Computed properties of Hf2SiGeO8 (P2/c)

Hf2SiGeO8 was built from HfSiO4 (I41/amd) by making a 2 + 2 superlattice of Si and Ge (110) planes.

How was it computed?
HSE06: hybrid DFT (VASP), gave the structure
r2SCAN: meta-GGA DFT (VASP), relaxed for itself
MACE-MPA-0: machine-learned potential, relaxed for itself

Computing times, on virtual CPUs of a shared Intel Xeon server
Method | k-points | One run
HSE06 (VASP) | 3×3×2 | not given
r2SCAN (VASP) | 4×4×2 | not given
SCAN (GPAW) | 4×4×2 | 24 min on 8 CPUs
TASK (GPAW) | 4×4×2 | 19 min on 8 CPUs
PBE0 (VASP) | 3×3×1 | not given
HSE06+BSE (VASP) | 3×3×2 | not given
MACE-MPA-0 | n/a | under 1 s on 1 CPU
One run is the wall time to compute the 24-atom cell from scratch, at fixed geometry with those k-points, plus any analysis of its bands, orbitals and charges, which differs between methods. Semilocal runs correct the energies, forces and stresses of HSE06 (VASP) for a coarse k-mesh, and a single run's time leaves them out. The time of a method with +BSE in its name includes its semilocal bands and screening, but not the run whose gap it borrows.

The HSE06 k-mesh is coarse, which can put its gap about 0.05 eV off.

Where are the atoms?
data_Hf2SiGeO8
_symmetry_space_group_name_H-M 'P2/c'
_symmetry_Int_Tables_number 13
_cell_length_a 5.572
_cell_length_b 9.34
_cell_length_c 5.575
_cell_angle_alpha 90
_cell_angle_beta 113.73
_cell_angle_gamma 90
loop_
_atom_site_label
_atom_site_fract_x
_atom_site_fract_y
_atom_site_fract_z
O1 0.0866 0.285 0.0199
O2 0.6011 0.2219 0.0413
O3 0.2129 0.03 0.6486
O4 0.2733 0.5336 0.3379
Ge1 0.5 0.127 0.75
Si1 0 0.624 0.25
Hf1 0 0.1282 0.25
Hf2 0.5 0.3788 0.25

Hf has 8 O at 2.08 to 2.31 Å; Si has 4 O at 1.62 to 1.63 Å; Ge has 4 O at 1.72 to 1.73 Å.

What does the calculation predict?
Property | HSE06 | r2SCAN | MACE-MPA-0
Band gap (eV) | 6.93 | 5.58 | n/a
Formation energy (eV/atom) | −3.066 | −3.198 | −3.062
Volume per atom (Å³) | 11.07 | 11.10 | 11.43
Bulk modulus (GPa) | n/a | n/a | 208
Harmonic-mean electron mass (m_e) | 0.599 | 0.631 | n/a
Harmonic-mean hole mass (m_e) | n/a | 2.38 | n/a

In HSE06 the gap is direct in this ordered cell; the valence edge is mainly O p. Excitons were added by the Bethe-Salpeter equation (HSE06+BSE, in VASP), on PBEsol bands moved rigidly to the gap of HSE06. The equation's k-mesh and limited bands can put its refractive index 5% off, or 10% near the absorption edge. HSE06's gap is often 1 to 3 eV too narrow in a wide-gap crystal, and about 1 eV in a thin film, which puts the excitons too low by as much, and an index up to 15% too high. In HSE06+BSE, the mean refractive index at 589 nm is 2.04.

What is known of its stability?
At 0 K, MACE-MPA-0 finds no imaginary vibration at the zone centre.